Relaxed structures: Sc6AsS5

Films of Sc6AsS5 with (010) faces were cut to different thicknesses. Each has the bulk's composition, and bare surfaces. Indices refer to the conventional cell of the ordered crystal (C2/m). On the cubic axes of the simpler crystal in which S and As aren't told apart, (010) is of the type {110}. The in-plane lattice was held at the bulk's, and all atoms relaxed.

The (010) surface of Sc6AsS5 (C2/m), 5.5 Å film, relaxed in r2SCAN:
12
Lattice="6.4414 0.0005 0 -2.1446 6.0694 0 0 0 16.7055" pbc="T T F"
S 0 0 6.452
S 2.148 3.035 6.452
Sc 4.251 1.455 6.688
Sc 0.046 4.615 6.688
S 3.221 0 8.353
Sc 1.107 1.495 8.353
As -1.072 3.035 8.353
Sc 3.19 4.575 8.353
Sc 4.251 1.455 10.017
Sc 0.046 4.615 10.017
S 0 0 10.254
S 2.148 3.035 10.254

The (010) surface of Sc6AsS5 (C2/m), 5.5 Å film, relaxed in PBEsol:
12
Lattice="6.3639 0.0004 0 -2.1189 5.996 0 0 0 16.7055" pbc="T T F"
S 0 0 6.461
S 2.123 2.998 6.461
Sc 4.198 1.435 6.694
Sc 0.047 4.561 6.694
S 3.182 0 8.353
Sc 1.1 1.472 8.353
As -1.059 2.998 8.353
Sc 3.145 4.524 8.353
Sc 4.198 1.435 10.011
Sc 0.047 4.561 10.011
S 0 0 10.244
S 2.123 2.998 10.244

The (010) surface of Sc6AsS5 (C2/m), 11.0 Å film, relaxed in r2SCAN:
24
Lattice="6.4414 0.0005 0 -2.1446 6.0694 0 0 0 22.2109" pbc="T T F"
S 0 0 6.387
S 2.148 3.035 6.383
Sc 4.222 1.413 6.669
Sc 0.075 4.657 6.669
Sc 1.115 1.491 8.211
Sc 3.181 4.579 8.211
As -1.072 3.035 8.297
S 3.221 0 8.406
S 2.148 3.035 10.14
S 0 0 10.165
Sc 4.275 1.483 10.157
Sc 0.022 4.587 10.157
S -1.072 3.035 12.046
S 3.221 0 12.071
Sc 1.094 1.552 12.054
Sc 3.202 4.518 12.054
S 2.148 3.035 13.805
As 0 0 13.913
Sc 4.254 1.545 13.999
Sc 0.043 4.525 13.999
Sc 1.147 1.622 15.542
Sc 3.149 4.448 15.542
S 3.221 0 15.828
S -1.072 3.035 15.824

The (010) surface of Sc6AsS5 (C2/m), 11.0 Å film, relaxed in PBEsol:
24
Lattice="6.3639 0.0004 0 -2.1189 5.996 0 0 0 22.2109" pbc="T T F"
S 0 0 6.435
S 2.123 2.998 6.433
Sc 4.18 1.409 6.721
Sc 0.065 4.587 6.721
Sc 1.106 1.468 8.265
Sc 3.139 4.529 8.265
S 3.182 0 8.433
As -1.059 2.998 8.352
S 2.123 2.998 10.141
S 0 0 10.176
Sc 4.218 1.46 10.191
Sc 0.027 4.536 10.191
Sc 1.087 1.538 12.02
S -1.059 2.998 12.035
Sc 3.158 4.458 12.02
S 3.182 0 12.069
S 2.123 2.998 13.778
As 0 0 13.859
Sc 4.198 1.531 13.946
Sc 0.047 4.466 13.946
Sc 1.125 1.589 15.49
Sc 3.12 4.407 15.49
S 3.182 0 15.778
S -1.059 2.998 15.776

The (010) surface of Sc6AsS5 (C2/m), 16.5 Å film, relaxed in r2SCAN:
36
Lattice="6.4414 0.0005 0 -2.1446 6.0694 0 0 0 27.7163" pbc="T T F"
S 0 0 6.352
S 2.148 3.035 6.353
Sc 4.221 1.414 6.637
Sc 0.076 4.656 6.637
Sc 1.115 1.487 8.177
Sc 3.182 4.583 8.177
As -1.072 3.035 8.261
S 3.221 0 8.37
S 0 0 10.131
Sc 4.276 1.483 10.125
S 2.148 3.035 10.12
Sc 0.021 4.587 10.125
S 3.221 0 12.014
Sc 1.089 1.539 12.025
S -1.072 3.035 11.991
Sc 3.208 4.531 12.025
As 0 0 13.858
Sc 4.262 1.537 13.858
S 2.148 3.035 13.858
Sc 0.035 4.533 13.858
S 3.221 0 15.703
Sc 1.089 1.539 15.691
S -1.072 3.035 15.726
Sc 3.208 4.531 15.691
S 0 0 17.586
Sc 4.276 1.483 17.591
S 2.148 3.035 17.596
Sc 0.021 4.587 17.591
S 3.221 0 19.346
Sc 1.115 1.487 19.539
As -1.072 3.035 19.456
Sc 3.182 4.583 19.539
Sc 4.221 1.414 21.08
Sc 0.076 4.656 21.08
S 0 0 21.364
S 2.148 3.035 21.363

The (010) surface of Sc6AsS5 (C2/m), 16.5 Å film, relaxed in PBEsol:
36
Lattice="6.3639 0.0004 0 -2.1189 5.996 0 0 0 27.7163" pbc="T T F"
S 0 0 6.435
S 2.123 2.998 6.436
Sc 4.178 1.408 6.723
Sc 0.067 4.588 6.723
Sc 1.108 1.463 8.266
As -1.059 2.998 8.35
Sc 3.137 4.533 8.266
S 3.182 0 8.431
S 0 0 10.179
Sc 4.216 1.458 10.193
S 2.123 2.998 10.157
Sc 0.029 4.538 10.193
S 3.182 0 12.049
Sc 1.081 1.525 12.028
S -1.059 2.998 12.013
Sc 3.164 4.472 12.028
As 0 0 13.858
Sc 4.206 1.525 13.858
S 2.123 2.998 13.858
Sc 0.039 4.471 13.858
S 3.182 0 15.667
Sc 1.081 1.525 15.688
S -1.059 2.998 15.703
Sc 3.164 4.472 15.688
S 0 0 17.538
Sc 4.216 1.458 17.524
Sc 0.029 4.538 17.524
S 2.123 2.998 17.559
S 3.182 0 19.285
As -1.059 2.998 19.367
Sc 1.108 1.463 19.45
Sc 3.137 4.533 19.45
Sc 4.178 1.408 20.993
Sc 0.067 4.588 20.993
S 0 0 21.282
S 2.123 2.998 21.28
